Relaxed structures from a DFT study of Rh on B's site in BN (P63/mmc)

They can include metastable forms and reference structures, such as a clean host or a free molecule. Learned potentials proposed many of the starting structures, and made any amorphous part.

A periodic cell (B47N48Rh, charge -2), relaxed in r2SCAN+rVV10:
96
Lattice="3.7508 -6.4965 6.5286 -7.5016 0 6.5286 -5.001 -8.662 0" pbc="T T T"
N -2.483 -5.76 1.535
B -3.759 -5.055 1.525
B -2.478 -7.216 1.635
B -1.244 -5.036 1.58
N -3.744 -3.593 1.584
N -1.239 -3.588 1.615
B -2.498 -2.869 1.592
N -2.503 -1.437 1.61
N -3.643 -7.973 1.708
B 0.009 -2.857 1.687
B -3.709 -9.366 1.788
N 0.008 -1.424 1.841
B -1.283 -0.701 1.944
N -6.432 -8.031 2.537
B -6.249 -7.947 4.177
N -4.983 -7.224 4.613
N -6.249 -9.409 4.667
B -3.763 -7.944 4.735
N -7.51 -7.224 4.677
B -4.995 -5.81 4.732
B -7.482 -10.113 4.783
B -5.017 -10.113 4.78
N -8.748 -9.398 4.794
N -3.752 -9.399 4.789
B -8.731 -7.945 4.792
B -7.5 -5.807 4.773
B -2.502 -5.793 4.85
N -6.247 -5.071 4.772
N -3.748 -5.069 4.844
B -6.247 -3.637 4.836
B -3.766 -12.294 4.897
N -5.008 -11.563 4.875
N -2.507 -11.566 4.901
B -2.511 -10.12 4.86
N -1.252 -9.403 4.881
B -1.251 -7.955 4.884
N -2.497 -7.234 4.854
N 0 -7.239 4.918
B -0.002 -5.786 4.9
N -1.256 -5.069 4.869
N 1.225 -5.062 4.91
B -3.747 -3.628 4.862
B -1.252 -3.625 4.873
N -4.998 -2.904 4.858
N -2.501 -2.903 4.875
B -4.992 -1.458 4.862
B 2.469 -5.789 5.22
Rh -1.605 -13.992 7.258
N -1.266 -12.182 7.98
N -6.232 -12.256 8.15
B -6.228 -9.366 8.141
B -1.242 -9.365 8.123
N -6.225 -7.921 8.139
N -3.74 -7.911 8.122
N -1.245 -7.922 8.082
B -7.473 -7.201 8.146
B -4.986 -7.192 8.12
B -2.487 -7.199 8.092
B 0.007 -7.201 8.096
N -7.485 -5.755 8.128
N -2.485 -5.757 8.086
N 0.01 -5.764 8.072
N -4.988 -5.75 8.122
B -6.241 -5.028 8.136
B -3.732 -5.038 8.116
B -1.221 -5.041 8.089
N -3.727 -3.599 8.148
B -7.476 -11.536 8.15
B -4.972 -11.539 8.207
B -2.493 -11.52 8.183
N -7.475 -10.093 8.161
N -4.983 -10.087 8.159
N -2.499 -10.066 8.186
B -8.725 -9.37 8.202
B -3.74 -9.354 8.16
N -8.706 -7.927 8.198
N -6.237 -3.586 8.161
B -4.976 -2.877 8.191
B -3.704 -13.742 8.344
N -3.74 -12.253 8.32
N -9.963 -10.113 8.252
N -6.247 -13.731 11.429
B -6.249 -12.29 11.426
N -7.502 -11.565 11.423
N -5.002 -11.567 11.407
B -7.504 -10.123 11.416
B -5 -10.129 11.411
N -6.251 -9.407 11.416
N -3.748 -9.406 11.399
N -2.498 -7.237 11.448
B -7.489 -14.454 11.493
B -8.756 -12.275 11.477
B -6.245 -7.96 11.458
B -3.757 -7.961 11.451
N -5.002 -7.253 11.507
N -8.745 -13.723 11.559

A periodic cell (B47N48Rh, charge -3, atomic moments summing to 0.8 μB), relaxed in r2SCAN+rVV10:
96
Lattice="3.7508 -6.4965 6.5286 -7.5016 0 6.5286 -5.001 -8.662 0" pbc="T T T"
N -6.351 -7.98 1.58
N -3.747 -3.622 1.554
B -2.512 -2.91 1.605
B 0 -2.888 1.629
N -2.512 -1.471 1.63
N 0.009 -1.455 1.6
B -1.257 -0.706 1.608
B -3.719 -9.383 1.682
N -3.632 -8.006 1.747
B -1.25 -5.073 1.741
N -1.244 -3.625 1.653
B -2.462 -7.261 1.819
B -3.785 -5.08 1.848
N -2.466 -5.793 1.897
N -4.997 -5.554 2.56
B -4.979 -5.778 4.157
N -4.978 -7.237 4.611
B -6.207 -7.936 4.741
B -3.744 -7.935 4.724
N -3.711 -5.053 4.682
N -6.235 -5.049 4.684
N -3.732 -9.381 4.839
N -7.473 -7.221 4.805
N -2.474 -7.221 4.799
B -7.46 -5.767 4.788
B -2.486 -5.771 4.792
B -6.223 -3.633 4.793
B -3.719 -3.636 4.796
N -4.97 -2.893 4.8
B -3.717 -12.257 4.939
N -4.979 -11.548 4.903
N -2.494 -11.53 4.925
B -7.47 -10.11 4.893
B -4.975 -10.103 4.862
B -2.485 -10.107 4.892
N -8.723 -9.387 4.905
N -6.227 -9.388 4.866
N -1.222 -9.38 4.913
B -8.718 -7.935 4.895
B -1.23 -7.941 4.881
N 0.031 -7.216 4.927
B 0.031 -5.77 4.947
N -1.219 -5.055 4.923
B -1.221 -3.613 4.912
N -2.471 -2.892 4.905
B -4.968 -1.456 4.891
N 1.282 -5.05 4.979
B -1.244 -12.222 5.346
Rh -1.178 -13.157 7.314
N -2.496 -10.128 8.037
B -3.728 -9.422 8.083
B -1.25 -9.413 8.057
N -3.745 -7.964 8.079
N -1.259 -7.96 8.081
B -4.985 -7.241 8.119
B -2.5 -7.243 8.095
N -5 -5.796 8.148
B -3.754 -5.077 8.149
N -6.254 -12.298 8.221
B -7.492 -11.576 8.202
N -9.969 -10.149 8.226
N -7.479 -10.135 8.203
N -4.991 -10.132 8.172
B -8.728 -9.41 8.238
B -6.229 -9.412 8.176
N -6.225 -7.965 8.161
B -7.47 -7.24 8.22
B -0.008 -7.244 8.162
N -7.486 -5.794 8.209
N -2.515 -5.799 8.152
B -6.249 -5.067 8.164
B -1.267 -5.079 8.216
N -6.244 -3.626 8.169
N -3.74 -3.64 8.178
B -4.986 -2.913 8.195
B -3.777 -13.749 8.262
B -4.983 -11.584 8.26
B -2.429 -11.615 8.274
N -8.69 -7.97 8.287
N -0.045 -5.806 8.254
N -3.769 -12.297 8.369
N -4.969 -11.544 11.435
B -4.969 -10.105 11.434
N -6.217 -9.376 11.434
N -3.719 -9.383 11.43
N -6.219 -13.711 11.5
B -6.227 -12.254 11.491
N -7.461 -11.533 11.521
B -7.47 -10.109 11.468
B -6.221 -7.938 11.463
B -3.718 -7.945 11.481
N -4.969 -7.217 11.495
N -2.467 -7.223 11.481
B -7.463 -14.44 11.571
B -4.972 -5.774 11.576
N -8.717 -13.724 11.671

A periodic cell (B47N48Rh, charge -2), relaxed in r2SCAN+rVV10:
96
Lattice="3.7508 -6.4965 6.5286 -7.5016 0 6.5286 -5.001 -8.662 0" pbc="T T T"
N -3.743 -3.61 1.629
N -1.248 -3.631 1.646
B -2.499 -2.898 1.62
B 0.002 -2.902 1.613
N -2.498 -1.458 1.618
N 0.01 -1.467 1.568
B -1.238 -0.715 1.562
B -3.727 -9.405 1.669
N -3.651 -8.018 1.732
B -1.258 -5.077 1.714
B -2.478 -7.262 1.816
N -2.5 -5.791 1.87
B -3.772 -5.033 1.968
N -4.999 -5.571 2.564
B -4.98 -5.777 4.202
N -4.976 -7.234 4.634
N -3.709 -5.05 4.693
N -6.237 -5.047 4.702
B -6.205 -7.934 4.763
B -3.743 -7.932 4.754
N -7.471 -7.217 4.813
N -2.474 -7.217 4.814
B -7.461 -5.764 4.806
B -2.484 -5.768 4.811
B -6.223 -3.63 4.807
B -3.718 -3.632 4.812
N -4.969 -2.892 4.811
B -3.72 -12.255 4.929
N -4.978 -11.546 4.907
N -2.492 -11.529 4.937
B -7.468 -10.107 4.903
B -4.974 -10.101 4.879
B -2.484 -10.101 4.915
N -8.722 -9.385 4.904
N -6.224 -9.385 4.879
N -3.729 -9.379 4.865
N -1.222 -9.378 4.935
B -8.713 -7.935 4.896
B -1.231 -7.937 4.892
N 0.029 -7.214 4.918
B 0.028 -5.769 4.931
N -1.219 -5.051 4.921
N 1.28 -5.047 4.945
B -1.223 -3.608 4.915
N -2.472 -2.888 4.915
B -4.966 -1.455 4.884
B -1.24 -12.242 5.249
Rh -1.179 -13.271 7.28
N -2.572 -14.469 8.025
N -2.492 -10.12 8.092
B -3.734 -9.414 8.101
B -1.248 -9.4 8.113
N -3.745 -7.962 8.086
N -1.25 -7.954 8.099
B -4.991 -7.242 8.12
B -2.497 -7.241 8.104
N -5.002 -5.799 8.144
B -3.752 -5.08 8.149
B -3.759 -13.736 8.226
N -6.246 -12.297 8.214
B -7.492 -11.579 8.201
N -9.976 -10.153 8.237
N -7.485 -10.138 8.209
N -4.991 -10.131 8.179
B -8.735 -9.415 8.244
B -6.236 -9.412 8.181
N -6.234 -7.967 8.162
B -7.482 -7.245 8.213
B 0.001 -7.235 8.154
N -7.5 -5.799 8.189
N -2.507 -5.799 8.152
N -0.021 -5.797 8.227
B -6.253 -5.075 8.154
B -1.257 -5.078 8.205
N -6.247 -3.635 8.162
N -3.742 -3.642 8.182
B -4.99 -2.92 8.196
B -4.982 -11.578 8.251
N -8.711 -7.972 8.285
N -3.747 -12.29 8.356
B -2.44 -11.574 8.373
N -4.971 -11.543 11.444
B -4.969 -10.104 11.44
N -6.219 -9.377 11.445
N -3.72 -9.381 11.429
B -6.224 -7.938 11.447
N -2.465 -7.222 11.448
B -7.462 -14.443 11.52
N -6.218 -13.712 11.488
B -6.223 -12.258 11.492
N -7.459 -11.534 11.543
B -7.471 -10.104 11.488
B -3.718 -7.943 11.451
N -4.971 -7.219 11.452
B -4.98 -5.778 11.508
N -8.723 -13.724 11.586

A periodic cell (B47N48Rh, charge -4), relaxed in r2SCAN+rVV10:
96
Lattice="3.7508 -6.4965 6.5286 -7.5016 0 6.5286 -5.001 -8.662 0" pbc="T T T"
N -3.748 -3.634 1.481
N -1.24 -3.621 1.645
B -2.523 -2.922 1.585
B 0 -2.877 1.633
N 0.008 -1.447 1.626
B -3.717 -9.361 1.679
N -6.36 -7.995 1.705
N -3.625 -7.989 1.725
B -3.803 -5.133 1.699
B -1.242 -5.072 1.738
N -2.523 -1.485 1.651
B -1.275 -0.708 1.667
B -2.454 -7.253 1.795
N -2.445 -5.792 1.873
N -4.996 -5.554 2.539
B -4.982 -5.774 4.109
N -4.979 -7.238 4.574
B -6.207 -7.937 4.716
B -3.749 -7.941 4.688
N -3.712 -5.055 4.652
N -6.235 -5.048 4.665
N -3.734 -9.387 4.822
N -7.47 -7.217 4.806
N -2.479 -7.223 4.776
B -7.461 -5.763 4.776
B -2.488 -5.772 4.764
B -6.225 -3.635 4.785
B -3.72 -3.642 4.776
N -4.971 -2.894 4.793
N -4.976 -11.555 4.911
B -7.469 -10.112 4.894
B -4.975 -10.11 4.856
B -2.485 -10.116 4.885
N -8.722 -9.388 4.914
N -6.226 -9.39 4.863
N -1.225 -9.381 4.892
B -8.714 -7.933 4.908
B -1.236 -7.944 4.867
N 0.025 -7.218 4.932
N -1.224 -5.056 4.925
B -1.223 -3.614 4.912
N -2.475 -2.894 4.9
B -4.969 -1.458 4.903
B -3.707 -12.258 4.965
N -2.483 -11.534 4.958
B 0.029 -5.771 4.96
N 1.275 -5.051 5.013
B 2.531 -5.768 5.125
B -1.219 -12.219 5.44
Rh -1.233 -13.098 7.341
N -2.498 -10.132 8.003
B -1.247 -9.423 8.011
B -3.72 -9.425 8.07
N -3.743 -7.965 8.072
N -1.26 -7.966 8.072
B -4.978 -7.238 8.114
B -2.498 -7.246 8.088
N -4.991 -5.793 8.141
N -2.518 -5.801 8.146
B -3.75 -5.07 8.142
N -6.261 -12.299 8.224
B -7.491 -11.573 8.196
B -2.436 -11.635 8.228
N -9.966 -10.14 8.21
N -7.476 -10.131 8.19
N -4.988 -10.129 8.167
B -8.723 -9.404 8.226
B -6.223 -9.411 8.167
N -6.216 -7.962 8.15
B -7.46 -7.236 8.215
B -0.013 -7.249 8.178
N -7.469 -5.79 8.209
B -6.239 -5.06 8.163
B -1.272 -5.081 8.225
N -6.241 -3.62 8.166
N -3.742 -3.633 8.166
B -4.986 -2.902 8.187
B -3.781 -13.761 8.324
B -4.988 -11.585 8.276
N -8.678 -7.966 8.277
N -0.057 -5.81 8.285
N -3.788 -12.299 8.406
N -4.969 -11.541 11.435
B -7.469 -10.111 11.446
B -4.967 -10.103 11.435
N -6.215 -9.373 11.424
N -3.716 -9.378 11.438
N -6.21 -13.711 11.521
B -6.229 -12.253 11.493
N -7.455 -11.527 11.501
B -6.222 -7.937 11.479
B -3.717 -7.94 11.515
N -4.971 -7.217 11.542
N -2.463 -7.222 11.517
B -7.459 -14.433 11.635
N -8.715 -13.732 11.735

A periodic cell (B47N48Rh, charge -1, atomic moments summing to 0.8 μB), relaxed in r2SCAN+rVV10:
96
Lattice="3.7508 -6.4965 6.5286 -7.5016 0 6.5286 -5.001 -8.662 0" pbc="T T T"
N 0.011 -1.464 1.515
B -1.239 -0.724 1.521
B -3.73 -9.4 1.578
N -3.644 -8.002 1.553
B 0.007 -2.902 1.592
N -2.496 -1.462 1.624
B -2.476 -7.256 1.749
B -1.254 -5.075 1.709
N -3.738 -3.613 1.728
N -1.243 -3.631 1.652
B -2.49 -2.899 1.655
N -2.508 -5.788 1.847
B -3.753 -5.029 2.037
N -4.996 -5.621 2.542
B -4.978 -5.781 4.255
N -4.973 -7.234 4.661
N -6.236 -5.046 4.711
N -3.708 -5.047 4.697
B -6.205 -7.934 4.786
B -3.741 -7.931 4.786
N -7.469 -7.215 4.823
N -2.475 -7.215 4.827
B -7.461 -5.765 4.824
B -2.482 -5.766 4.82
B -6.223 -3.625 4.824
B -3.72 -3.625 4.826
N -4.971 -2.889 4.828
B -3.727 -12.263 4.925
N -4.973 -11.547 4.931
B -7.468 -10.105 4.917
B -4.973 -10.1 4.908
B -2.48 -10.095 4.943
N -8.721 -9.383 4.903
N -6.222 -9.383 4.901
N -3.725 -9.38 4.902
B -8.709 -7.937 4.885
B -1.232 -7.931 4.906
N 0.026 -7.213 4.922
B 0.023 -5.769 4.921
N -1.221 -5.047 4.924
N 1.277 -5.048 4.908
B -1.224 -3.605 4.928
N -2.472 -2.886 4.928
B -4.965 -1.452 4.88
N -2.48 -11.54 4.95
N -1.223 -9.378 4.957
Rh -1.216 -13.283 7.244
N -2.586 -14.475 7.961
N -3.744 -7.963 8.117
B -4.992 -7.243 8.131
B -2.495 -7.243 8.135
N -5 -5.8 8.143
B -6.251 -5.076 8.146
B -3.75 -5.081 8.147
N -6.244 -3.634 8.146
B -3.759 -13.74 8.217
N -6.241 -12.298 8.212
B -7.491 -11.579 8.194
N -9.981 -10.144 8.209
N -7.486 -10.138 8.209
N -4.992 -10.133 8.203
N -2.497 -10.116 8.221
B -8.737 -9.413 8.229
B -6.239 -9.412 8.191
B -3.744 -9.406 8.159
B -1.244 -9.399 8.216
N -6.236 -7.967 8.172
N -1.247 -7.961 8.15
B -7.483 -7.246 8.215
B 0.005 -7.239 8.174
N -7.5 -5.799 8.182
N -2.503 -5.801 8.16
N -0.016 -5.799 8.235
B -1.254 -5.08 8.21
N -3.741 -3.641 8.179
B -4.989 -2.916 8.176
B -4.983 -11.577 8.256
N -8.716 -7.97 8.277
N -3.733 -12.287 8.364
B -2.476 -11.537 8.525
B -7.456 -14.446 11.446
N -6.216 -13.712 11.444
N -3.722 -9.38 11.438
B -3.719 -7.942 11.432
N -4.973 -7.219 11.425
N -2.467 -7.22 11.416
B -4.987 -5.783 11.439
N -8.723 -13.725 11.465
B -8.726 -12.26 11.542
B -6.215 -12.266 11.476
N -7.465 -11.541 11.52
N -4.973 -11.543 11.46
B -7.474 -10.095 11.502
B -4.97 -10.102 11.459
N -6.223 -9.377 11.473
B -6.228 -7.936 11.451

A periodic cell (B99N100Rh), relaxed in r2SCAN+rVV10:
200
Lattice="12.5026 0 0 6.2513 10.8276 0 0 0 13.0573" pbc="T T T"
N 11.198 0.692 1.24
N 8.733 0.724 1.392
B 9.988 1.442 1.372
N 16.246 9.368 1.391
B 15 10.104 1.418
B 17.496 10.096 1.372
B 7.492 1.446 1.513
B 16.252 7.932 1.502
N 13.756 9.385 1.518
N 6.247 0.723 1.573
B 4.997 1.445 1.643
N 7.498 2.888 1.569
N 10.002 2.885 1.578
B 6.248 3.609 1.627
B 8.752 3.608 1.582
N 6.253 5.052 1.637
N 8.753 5.054 1.606
N 11.249 5.072 1.586
B 5.001 5.772 1.623
B 7.503 5.775 1.615
B 10.002 5.781 1.573
B 12.505 5.782 1.623
B 15.002 5.77 1.65
N 5.001 7.215 1.563
N 7.503 7.218 1.605
N 10.007 7.221 1.569
N 12.509 7.225 1.581
N 15.005 7.214 1.565
B 6.251 7.941 1.578
B 8.757 7.936 1.574
B 11.258 7.942 1.573
B 13.758 7.942 1.553
N 6.25 9.385 1.579
N 8.769 9.371 1.589
N 11.261 9.385 1.586
B 10.01 10.105 1.625
B 12.506 10.107 1.559
N 3.755 0.719 1.691
N 4.996 2.889 1.678
B 3.74 3.604 1.746
B 11.246 3.633 1.716
N 3.751 5.05 1.673
N 13.751 5.057 1.684
B 7.52 10.086 1.719
B 2.499 1.432 1.893
N 2.495 2.883 1.896
B 13.744 3.613 1.888
N 1.337 0.63 2.069
N 12.469 3.009 2.067
Rh 12.148 1.24 2.842
N 15.009 10.11 4.844
B 6.252 0.721 4.883
B 8.752 0.723 4.871
N 5.005 1.444 4.93
N 7.505 1.442 4.873
N 10.011 1.451 4.929
B 5.004 2.888 4.934
B 7.502 2.887 4.897
N 6.254 3.61 4.906
N 8.752 3.611 4.926
B 3.752 5.056 4.933
B 6.251 5.054 4.905
B 8.751 5.056 4.92
N 5.002 5.777 4.902
N 7.502 5.775 4.906
N 10.001 5.776 4.925
N 12.503 5.777 4.949
N 15.005 5.779 4.927
B 5 7.22 4.892
B 7.504 7.218 4.918
B 10.004 7.219 4.909
B 12.502 7.219 4.895
B 15.002 7.221 4.879
N 6.252 7.941 4.922
N 8.753 7.94 4.925
N 11.253 7.942 4.893
N 13.753 7.943 4.865
N 16.254 7.945 4.865
B 11.253 9.384 4.897
B 13.754 9.385 4.851
B 16.255 9.385 4.868
N 12.505 10.106 4.869
N 17.514 10.11 4.926
B 3.759 0.721 4.985
B 11.257 0.725 5.003
B 2.51 2.893 5.045
B 10.002 2.901 4.977
N 3.756 3.613 4.974
N 11.253 3.616 5.048
B 11.252 5.06 4.975
B 13.756 5.061 4.982
B 6.263 9.378 4.974
B 8.757 9.381 4.973
N 7.508 10.104 5.048
N 10.004 10.106 4.95
B 1.279 0.718 5.094
N 2.513 1.447 5.072
N 12.526 1.458 5.117
B 12.513 2.916 5.094
N 13.762 3.619 5.071
N 8.753 0.722 8.148
N 13.754 9.384 8.144
N 16.254 9.384 8.145
B 15.003 10.105 8.148
N 1.251 0.721 8.212
N 3.752 0.721 8.201
N 6.252 0.721 8.161
N 11.253 0.722 8.175
B 2.502 1.444 8.217
B 5.002 1.443 8.185
B 7.502 1.444 8.159
B 10.002 1.444 8.174
B 12.504 1.444 8.211
N 2.501 2.887 8.218
N 5.002 2.887 8.185
N 7.502 2.887 8.163
N 10.003 2.887 8.18
N 12.503 2.887 8.212
B 3.752 3.609 8.199
B 6.252 3.609 8.173
B 8.752 3.609 8.174
B 11.253 3.61 8.199
B 13.754 3.61 8.216
N 3.752 5.053 8.182
N 6.252 5.053 8.167
N 8.753 5.053 8.173
N 11.253 5.053 8.192
N 13.754 5.053 8.199
B 5.002 5.774 8.17
B 7.502 5.774 8.171
B 10.003 5.775 8.182
B 12.503 5.775 8.19
B 15.004 5.774 8.182
N 5.002 7.218 8.159
N 7.503 7.218 8.171
N 10.003 7.218 8.175
N 12.504 7.218 8.168
N 15.004 7.218 8.157
B 6.252 7.939 8.17
B 8.753 7.94 8.181
B 11.253 7.94 8.172
B 13.753 7.94 8.158
B 16.254 7.939 8.155
N 6.252 9.383 8.177
N 8.753 9.383 8.191
N 11.253 9.384 8.169
B 7.503 10.105 8.198
B 10.003 10.105 8.19
B 12.503 10.105 8.159
B 17.504 10.105 8.172
B 1.248 0.719 11.439
B 3.749 0.718 11.45
B 6.25 0.718 11.402
B 8.751 0.719 11.36
B 11.255 0.72 11.395
N 5 1.44 11.436
N 7.5 1.44 11.379
N 10.001 1.44 11.367
N 12.504 1.441 11.4
B 5 2.884 11.442
B 7.501 2.884 11.403
B 10.002 2.883 11.4
B 12.502 2.881 11.439
N 6.25 3.605 11.425
N 8.751 3.606 11.406
N 11.252 3.605 11.428
B 3.75 5.048 11.441
B 6.251 5.049 11.425
B 8.751 5.049 11.421
B 11.252 5.048 11.436
B 13.752 5.048 11.449
N 5 5.77 11.422
N 7.5 5.771 11.421
N 10.001 5.77 11.426
N 12.502 5.771 11.434
N 15.003 5.771 11.433
B 5.001 7.214 11.399
B 7.5 7.215 11.419
B 10.001 7.214 11.424
B 12.502 7.214 11.415
B 15.003 7.214 11.399
N 6.25 7.936 11.402
N 8.751 7.936 11.424
N 11.252 7.936 11.415
N 13.752 7.936 11.39
N 16.253 7.935 11.374
B 6.251 9.381 11.398
B 8.751 9.38 11.434
B 11.251 9.38 11.416
B 13.752 9.38 11.376
B 16.254 9.38 11.36
N 7.501 10.102 11.428
N 10.001 10.102 11.435
N 12.502 10.102 11.393
N 15.002 10.102 11.35
N 17.503 10.101 11.366
N 2.499 1.44 11.466
B 2.498 2.883 11.466
N 3.75 3.605 11.46
N 13.752 3.605 11.464

A periodic cell (B99N100Rh, charge +2), relaxed in r2SCAN+rVV10:
200
Lattice="12.5026 0 0 6.2513 10.8276 0 0 0 13.0573" pbc="T T T"
N 16.238 9.369 1.545
N 3.767 0.719 1.577
N 6.249 0.722 1.579
N 8.73 0.719 1.551
B 5.012 1.448 1.582
B 7.485 1.449 1.572
B 9.948 1.456 1.632
N 5.002 2.889 1.613
N 7.495 2.89 1.608
B 3.764 3.619 1.623
B 6.248 3.614 1.615
B 8.732 3.619 1.619
N 3.751 5.056 1.609
N 6.248 5.053 1.632
N 8.746 5.056 1.613
N 11.243 5.072 1.568
N 13.756 5.071 1.569
B 5.002 5.773 1.611
B 7.496 5.774 1.616
B 9.99 5.786 1.581
B 12.5 5.788 1.568
B 15.01 5.785 1.575
N 4.998 7.215 1.6
N 7.5 7.216 1.61
N 10 7.219 1.585
N 12.5 7.222 1.58
N 14.999 7.219 1.572
B 6.249 7.922 1.613
B 8.753 7.927 1.58
B 11.25 7.941 1.579
B 13.75 7.941 1.57
B 16.248 7.927 1.564
N 8.762 9.369 1.57
N 11.252 9.383 1.585
N 13.748 9.383 1.573
B 10.011 10.1 1.573
B 12.501 10.106 1.575
B 14.988 10.1 1.55
B 17.485 10.056 1.627
B 2.548 1.456 1.663
N 2.506 2.893 1.679
N 9.991 2.893 1.666
B 11.215 3.649 1.655
B 13.785 3.647 1.661
N 6.249 9.375 1.658
B 7.516 10.057 1.651
N 1.356 0.659 1.802
N 11.144 0.661 1.756
N 12.5 3.013 1.806
Rh 12.485 1.432 2.801
B 6.252 0.719 4.913
N 5.003 1.444 4.922
N 7.501 1.444 4.918
N 12.503 1.444 4.923
B 5.005 2.887 4.93
B 7.499 2.887 4.928
N 3.751 3.61 4.942
N 6.252 3.609 4.913
N 8.753 3.61 4.94
B 3.752 5.057 4.929
B 6.252 5.054 4.916
B 8.752 5.057 4.929
N 5.001 5.776 4.911
N 7.503 5.776 4.912
N 10.003 5.777 4.921
N 12.503 5.777 4.93
N 15.004 5.777 4.92
B 4.999 7.216 4.926
B 7.505 7.216 4.928
B 10.006 7.221 4.914
B 12.503 7.224 4.907
B 15.001 7.22 4.911
N 6.252 7.941 4.939
N 8.754 7.94 4.921
N 11.254 7.941 4.898
N 13.753 7.941 4.896
N 16.252 7.94 4.916
B 11.258 9.382 4.908
B 13.749 9.382 4.905
N 10.004 10.105 4.931
N 12.503 10.106 4.897
N 15.002 10.105 4.925
B 1.295 0.697 5.035
B 3.767 0.717 4.958
B 8.737 0.717 4.952
B 11.209 0.697 5.036
N 2.506 1.444 5
N 9.998 1.444 4.995
B 2.513 2.895 4.995
B 9.991 2.895 4.992
B 12.504 2.939 5.036
N 11.25 3.614 4.998
N 13.756 3.614 5
B 11.251 5.07 4.957
B 13.756 5.069 4.957
B 6.252 9.371 4.991
B 8.765 9.374 4.956
B 16.241 9.374 4.951
N 7.505 10.102 4.997
N 17.502 10.102 4.994
N 1.25 0.722 8.172
N 3.751 0.722 8.178
N 6.252 0.722 8.171
N 8.752 0.722 8.175
N 11.253 0.722 8.172
B 2.503 1.443 8.185
B 5.002 1.444 8.179
B 7.501 1.444 8.178
B 10 1.444 8.184
B 12.503 1.443 8.187
N 2.501 2.887 8.18
N 5.001 2.887 8.175
N 7.502 2.887 8.174
N 10.002 2.887 8.179
N 12.503 2.887 8.169
B 3.753 3.61 8.181
B 6.252 3.609 8.176
B 8.75 3.61 8.181
B 11.251 3.611 8.183
B 13.755 3.611 8.183
N 3.751 5.053 8.173
N 6.252 5.053 8.17
N 8.752 5.053 8.173
N 11.252 5.053 8.175
N 13.753 5.053 8.175
B 5.001 5.774 8.175
B 7.501 5.774 8.175
B 10.001 5.775 8.177
B 12.503 5.775 8.177
B 15.004 5.775 8.177
N 5.001 7.218 8.171
N 7.502 7.218 8.172
N 10.002 7.218 8.17
N 12.503 7.218 8.166
N 15.004 7.218 8.168
B 6.251 7.938 8.179
B 8.752 7.939 8.177
B 11.252 7.94 8.171
B 13.753 7.94 8.17
B 16.254 7.939 8.176
N 6.252 9.383 8.178
N 8.752 9.384 8.176
N 11.252 9.384 8.167
N 13.753 9.384 8.166
N 16.254 9.383 8.174
B 7.502 10.103 8.184
B 10.003 10.105 8.179
B 12.503 10.105 8.171
B 15.002 10.105 8.177
B 17.503 10.103 8.184
B 3.752 0.72 11.429
B 6.252 0.72 11.416
B 8.751 0.72 11.425
N 5.001 1.442 11.427
N 7.502 1.442 11.423
N 10.002 1.442 11.448
B 2.502 2.886 11.44
B 5.002 2.885 11.425
B 7.502 2.885 11.423
B 10.002 2.886 11.437
N 3.751 3.607 11.435
N 6.252 3.607 11.428
N 8.752 3.607 11.433
N 11.253 3.607 11.448
B 3.751 5.051 11.423
B 6.252 5.051 11.422
B 8.752 5.051 11.423
B 11.252 5.052 11.427
B 13.753 5.052 11.427
N 5.001 5.773 11.426
N 7.502 5.773 11.426
N 10.002 5.773 11.424
N 12.503 5.773 11.425
N 15.003 5.773 11.423
B 5.001 7.216 11.42
B 7.502 7.216 11.422
B 10.003 7.217 11.415
B 12.503 7.217 11.411
B 15.003 7.217 11.412
N 6.252 7.939 11.431
N 8.752 7.938 11.423
N 11.252 7.939 11.415
N 13.753 7.938 11.412
N 16.253 7.938 11.419
B 6.252 9.382 11.435
B 8.753 9.382 11.426
B 11.253 9.382 11.412
B 13.753 9.382 11.41
B 16.253 9.381 11.422
N 7.502 10.104 11.447
N 10.002 10.104 11.426
N 12.503 10.104 11.415
N 15.003 10.104 11.421
N 17.504 10.104 11.446
B 1.251 0.72 11.452
B 11.252 0.72 11.451
N 2.501 1.442 11.451
N 12.503 1.442 11.468
B 12.503 2.886 11.453
N 13.753 3.608 11.451
